Relaxed structures: BaCaNb2O6

In BaCaNb2O6, one Ca atom in 4 was replaced by Na or Sr. All runs used one cell of 40 atoms, in which the atoms and the lattice relaxed.

Na substituting for Ca in BaCaNb2O6 (P4mm), 1 in 4, relaxed in PBE (VASP):
{"group": "I4mm", "cell": {"a": 8.15, "c": 16.324}, "sites": [["Ba", "4b", 0, 0.5, 0.1089], ["Ba", "4b", 0, 0.5, 0.3601], ["Ca", "2a", 0, 0, 0.3295], ["Ca", "2a", 0, 0, 0.5782], ["Ca", "2a", 0, 0, 0.8346], ["Na", "2a", 0, 0, 0.0917], ["Nb", "8c", 0.2485, 0.2485, 0.9837], ["Nb", "8c", 0.2495, 0.2495, 0.7333], ["O", "8c", 0.2441, 0.2441, 0.6091], ["O", "8c", 0.2493, 0.2493, 0.359], ["O", "8d", 0, 0.2451, 0.7374], ["O", "8d", 0, 0.2453, 0.485], ["O", "8d", 0, 0.2466, 0.2354], ["O", "8d", 0, 0.2494, 0.984]]}

Sr substituting for Ca in BaCaNb2O6 (P4mm), 1 in 4, relaxed in PBE (VASP):
{"group": "I4mm", "cell": {"a": 8.174, "c": 16.356}, "sites": [["Ba", "4b", 0, 0.5, 0.1092], ["Ba", "4b", 0, 0.5, 0.3598], ["Ca", "2a", 0, 0, 0.3328], ["Ca", "2a", 0, 0, 0.5758], ["Ca", "2a", 0, 0, 0.8294], ["Nb", "8c", 0.2491, 0.2491, 0.9831], ["Nb", "8c", 0.2492, 0.2492, 0.7337], ["O", "8c", 0.2479, 0.2479, 0.3589], ["O", "8c", 0.2499, 0.2499, 0.6089], ["O", "8d", 0, 0.2435, 0.2345], ["O", "8d", 0, 0.2448, 0.4858], ["O", "8d", 0, 0.2456, 0.7367], ["O", "8d", 0, 0.2481, 0.9842], ["Sr", "2a", 0, 0, 0.1009]]}
